AgMg2Ga (R3m)

AgMg2Ga was built from AgZn2Ga (R3m) by replacing Zn by Mg.

We optimised the atoms and lattice with plane-wave r2SCAN in our DFT code, keeping the symmetry. We then ran RPA@r2SCAN (VASP) on the result. For comparison we relaxed it with PBEsol (our DFT code) and the machine-learned potential PET-MAD-S 1.6.

Computing times, on virtual CPUs of a shared AMD EPYC server
Method | k-points | One run
r2SCAN (our DFT code) | 13×13×13 | 1.8 min on 1 CPU
PBEsol (our DFT code) | 13×13×13 | 65 s on 1 CPU
r2SCAN+SOC (our DFT code) | 13×13×13 | 1.9 min on 2 CPUs
RPA@r2SCAN (VASP) | n/a | not given
PET-MAD-S 1.6 | n/a | under 1 s on 1 CPU
One run is the wall time to compute the 4-atom cell from scratch, at fixed geometry with those k-points, plus any analysis of its bands, orbitals and charges, which differs between methods. The RPA's time for a cell covers about twenty starts of its program, on the primitive cell and several k-meshes, which count as one run.

The RPA's numerical error is about 5 meV per atom in a crystal with a clear gap and 15 in one without, or at times three times that, so it doesn't resolve smaller differences. The density of states is a broadened average over interpolated bands, and can be 20% or more from the value at the Fermi level itself.

Property | Method and value
Formation energy (eV/atom) | r2SCAN gives −0.083, PBEsol gives −0.115, RPA@r2SCAN gives −0.089, PET-MAD-S 1.6 gives −0.092
Volume per atom (Å³) | r2SCAN gives 18.83, PBEsol gives 18.54, PET-MAD-S 1.6 gives 18.81
Bulk modulus (GPa) | PBEsol gives 58, PET-MAD-S 1.6 gives 55
Density of states at E_F (states/eV per atom) | r2SCAN gives 0.31, PBEsol gives 0.33
Shear modulus (GPa) | PBEsol gives 24, PET-MAD-S 1.6 gives 22
Debye temperature from elasticity (K) | PBEsol gives 275, PET-MAD-S 1.6 gives 266

It has no band gap in r2SCAN. With 17×17×17 k-points in place of 13×13×13, r2SCAN gives a density of states at E_F of 0.34 states/eV per atom.

At 0 K, r2SCAN finds no imaginary vibration at the zone centre, though PET-MAD-S 1.6 finds it unstable, with imaginary vibration in a supercell of 64 atoms (down to 28i cm⁻¹).

The crystal is trigonal (R3m). Its primitive cell in extended XYZ format, in Å:
4
Lattice="-2.6859 -1.5507 0 2.6859 -1.5507 0 0.8953 1.5507 9.0417" pbc="T T T"
Mg 0.895 -1.551 2.249
Mg 1.791 0 6.778
Ga 0 0 4.514
Ag 0 0 0.002